Relaxed structures: Cs3MnI5

In Cs3MnI5, one Cs atom in 12 (10-fold site) was replaced by Na or Ra. All runs used one cell of 36 atoms, in which the atoms and the lattice relaxed.

Cs3MnI5 (I4/mcm), spin-polarized, relaxed in r2SCAN:
{"group": "I4/mcm", "cell": {"a": 10.277, "c": 16.642}, "sites": [["Cs", "4a", 0, 0, 0.25], ["Cs", "8h", 0.1546, 0.3454, 0], ["I", "4c", 0, 0, 0], ["I", "16l", 0.148, 0.352, 0.3471], ["Mn", "4b", 0, 0.5, 0.25]]}

Cs3MnI5 (I4/mcm), spin-polarized, relaxed in PBEsol:
{"group": "I4/mcm", "cell": {"a": 10.082, "c": 16.158}, "sites": [["Cs", "4a", 0, 0, 0.25], ["Cs", "8h", 0.1544, 0.3456, 0], ["I", "4c", 0, 0, 0], ["I", "16l", 0.1489, 0.3511, 0.3473], ["Mn", "4b", 0, 0.5, 0.25]]}

Cs3MnI5 (I4/mcm), spin-polarized, relaxed in r2SCAN+rVV10:
{"group": "I4/mcm", "cell": {"a": 10.035, "c": 16.479}, "sites": [["Cs", "4a", 0, 0, 0.25], ["Cs", "8h", 0.1516, 0.3484, 0], ["I", "4c", 0, 0, 0], ["I", "16l", 0.1515, 0.3485, 0.3472], ["Mn", "4b", 0, 0.5, 0.25]]}

Cs3MnI5 (I4/mcm), spin-polarized, relaxed in HISS:
{"group": "I4/mcm", "cell": {"a": 10.294, "c": 16.694}, "sites": [["Cs", "4a", 0, 0, 0.25], ["Cs", "8h", 0.156, 0.344, 0], ["I", "4c", 0, 0, 0], ["I", "16l", 0.1479, 0.3521, 0.3483], ["Mn", "4b", 0, 0.5, 0.25]]}

Cs3MnI5 (I4/mcm), spin-polarized, relaxed in HSE06:
{"group": "I4/mcm", "cell": {"a": 10.426, "c": 16.784}, "sites": [["Cs", "4a", 0, 0, 0.25], ["Cs", "8h", 0.1579, 0.3421, 0], ["I", "4c", 0, 0, 0], ["I", "16l", 0.146, 0.354, 0.3475], ["Mn", "4b", 0, 0.5, 0.25]]}

Na substituting for Cs (10-fold site) in Cs3MnI5 (I4/mcm), 1 in 12, spin-polarized, relaxed in r2SCAN:
{"group": "P422", "cell": {"a": 10.381, "c": 16.317}, "sites": [["Cs", "1a", 0, 0, 0], ["Cs", "1c", 0.5, 0.5, 0], ["Cs", "1d", 0.5, 0.5, 0.5], ["Cs", "8p", 0.1552, 0.3435, 0.7451], ["I", "2g", 0, 0, 0.2955], ["I", "2h", 0.5, 0.5, 0.2449], ["I", "8p", 0.143, 0.3484, 0.0985], ["I", "8p", 0.1523, 0.3576, 0.4032], ["Mn", "2e", 0, 0.5, 0], ["Mn", "2f", 0, 0.5, 0.5], ["Na", "1b", 0, 0, 0.5]]}

Na substituting for Cs (10-fold site) in Cs3MnI5 (I4/mcm), 1 in 12, spin-polarized, relaxed in PBEsol:
{"group": "P422", "cell": {"a": 10.153, "c": 15.886}, "sites": [["Cs", "1a", 0, 0, 0], ["Cs", "1c", 0.5, 0.5, 0], ["Cs", "1d", 0.5, 0.5, 0.5], ["Cs", "8p", 0.1543, 0.345, 0.7452], ["I", "2g", 0, 0, 0.2929], ["I", "2h", 0.5, 0.5, 0.2463], ["I", "8p", 0.1449, 0.3479, 0.0984], ["I", "8p", 0.1525, 0.355, 0.4034], ["Mn", "2e", 0, 0.5, 0], ["Mn", "2f", 0, 0.5, 0.5], ["Na", "1b", 0, 0, 0.5]]}

Na substituting for Cs (10-fold site) in Cs3MnI5 (I4/mcm), 1 in 12, spin-polarized, relaxed in r2SCAN+rVV10:
{"group": "P422", "cell": {"a": 10.118, "c": 16.141}, "sites": [["Cs", "1a", 0, 0, 0], ["Cs", "1c", 0.5, 0.5, 0], ["Cs", "1d", 0.5, 0.5, 0.5], ["Cs", "8p", 0.1519, 0.3481, 0.7467], ["I", "2g", 0, 0, 0.2803], ["I", "2h", 0.5, 0.5, 0.248], ["I", "8p", 0.1484, 0.3463, 0.0984], ["I", "8p", 0.153, 0.3499, 0.4035], ["Mn", "2e", 0, 0.5, 0], ["Mn", "2f", 0, 0.5, 0.5], ["Na", "1b", 0, 0, 0.5]]}

Na substituting for Cs (10-fold site) in Cs3MnI5 (I4/mcm), 1 in 12, spin-polarized, relaxed in HISS:
{"group": "P422", "cell": {"a": 10.414, "c": 16.378}, "sites": [["Cs", "1a", 0, 0, 0], ["Cs", "1c", 0.5, 0.5, 0], ["Cs", "1d", 0.5, 0.5, 0.5], ["Cs", "8p", 0.1566, 0.3417, 0.7444], ["I", "2g", 0, 0, 0.3031], ["I", "2h", 0.5, 0.5, 0.2427], ["I", "8p", 0.1413, 0.3476, 0.0998], ["I", "8p", 0.1538, 0.3608, 0.4014], ["Mn", "2e", 0, 0.5, 0], ["Mn", "2f", 0, 0.5, 0.5], ["Na", "1b", 0, 0, 0.5]]}

Na substituting for Cs (10-fold site) in Cs3MnI5 (I4/mcm), 1 in 12, spin-polarized, relaxed in HSE06:
{"group": "P422", "cell": {"a": 10.534, "c": 16.451}, "sites": [["Cs", "1a", 0, 0, 0], ["Cs", "1c", 0.5, 0.5, 0], ["Cs", "1d", 0.5, 0.5, 0.5], ["Cs", "8p", 0.1583, 0.3401, 0.7437], ["I", "2g", 0, 0, 0.3059], ["I", "2h", 0.5, 0.5, 0.2422], ["I", "8p", 0.1389, 0.3485, 0.0992], ["I", "8p", 0.1525, 0.3632, 0.4019], ["Mn", "2e", 0, 0.5, 0], ["Mn", "2f", 0, 0.5, 0.5], ["Na", "1b", 0, 0, 0.5]]}

Ra substituting for Cs (10-fold site) in Cs3MnI5 (I4/mcm), 1 in 12, spin-polarized, relaxed in r2SCAN:
{"group": "P422", "cell": {"a": 10.149, "c": 16.663}, "sites": [["Cs", "1a", 0, 0, 0], ["Cs", "1c", 0.5, 0.5, 0], ["Cs", "1d", 0.5, 0.5, 0.5], ["Cs", "8p", 0.1545, 0.3507, 0.7491], ["I", "2g", 0, 0, 0.275], ["I", "2h", 0.5, 0.5, 0.2563], ["I", "8p", 0.1419, 0.3361, 0.4057], ["I", "8p", 0.1478, 0.3474, 0.0984], ["Mn", "2e", 0, 0.5, 0], ["Mn", "2f", 0, 0.5, 0.5], ["Ra", "1b", 0, 0, 0.5]]}

Ra substituting for Cs (10-fold site) in Cs3MnI5 (I4/mcm), 1 in 12, spin-polarized, relaxed in PBEsol:
{"group": "P422", "cell": {"a": 9.933, "c": 16.226}, "sites": [["Cs", "1a", 0, 0, 0], ["Cs", "1c", 0.5, 0.5, 0], ["Cs", "1d", 0.5, 0.5, 0.5], ["Cs", "8p", 0.154, 0.3518, 0.7496], ["I", "2g", 0, 0, 0.2739], ["I", "2h", 0.5, 0.5, 0.2568], ["I", "8p", 0.1413, 0.3338, 0.4057], ["I", "8p", 0.1484, 0.346, 0.0983], ["Mn", "2e", 0, 0.5, 0], ["Mn", "2f", 0, 0.5, 0.5], ["Ra", "1b", 0, 0, 0.5]]}

Ra substituting for Cs (10-fold site) in Cs3MnI5 (I4/mcm), 1 in 12, spin-polarized, relaxed in r2SCAN+rVV10:
{"group": "P422", "cell": {"a": 9.922, "c": 16.48}, "sites": [["Cs", "1a", 0, 0, 0], ["Cs", "1c", 0.5, 0.5, 0], ["Cs", "1d", 0.5, 0.5, 0.5], ["Cs", "8p", 0.151, 0.3541, 0.7493], ["I", "2g", 0, 0, 0.2708], ["I", "2h", 0.5, 0.5, 0.2564], ["I", "8p", 0.1457, 0.3341, 0.405], ["I", "8p", 0.1513, 0.3443, 0.0984], ["Mn", "2e", 0, 0.5, 0], ["Mn", "2f", 0, 0.5, 0.5], ["Ra", "1b", 0, 0, 0.5]]}
